Tetragonal HfTaNbC3 from first principles

The starting structure is that of TaC (Fm-3m), with 1/3 of the Ta replaced by Hf and 1/3 of the Ta replaced by Nb in one ordered arrangement.

Structure relaxed by PBE in the program GPAW. Relaxed separately: the machine-learned potential PET-MAD-S 1.6.

Computing times, on virtual CPUs of a shared server
Method | k-points | One run
PBE (GPAW) | 11×11×11 | 4.7 min on 8 CPUs
r2SCAN (VASP) | 11×11×11 | not given
PET-MAD-S 1.6 | n/a | under 1 s on 1 CPU
One run is the wall time to compute the 6-atom cell from scratch, at fixed geometry with those k-points, plus any analysis of its bands, orbitals and charges, which differs between methods.

The density of states is a broadened average over interpolated bands, and can be 20% or more from the value at the Fermi level itself. The formation energy's elemental references include diamond-cubic C. The k-mesh alone can make changes of about 3% in the density of states, so its trend here is hardly resolved.

Formation energy (eV/atom): PBE gives −0.760, PET-MAD-S 1.6 gives −0.864
Bulk modulus (GPa): PET-MAD-S 1.6 gives 250
Density of states within 0.4 eV of E_F (states/eV per atom): PBE gives 0.32

At 0 K, PET-MAD-S 1.6 finds no imaginary vibration in a supercell of 24 atoms.

data_HfTaNbC3
_symmetry_space_group_name_H-M 'I4mm'
_symmetry_Int_Tables_number 107
_cell_length_a 3.206
_cell_length_b 3.206
_cell_length_c 13.586
_cell_angle_alpha 90
_cell_angle_beta 90
_cell_angle_gamma 90
loop_
_atom_site_label
_atom_site_fract_x
_atom_site_fract_y
_atom_site_fract_z
C1 0 0 0.1657
C2 0 0 0.8359
C3 0 0 0.4981
Nb1 0 0 0.3334
Hf1 0 0 0.6673
Ta1 0 0 0.9996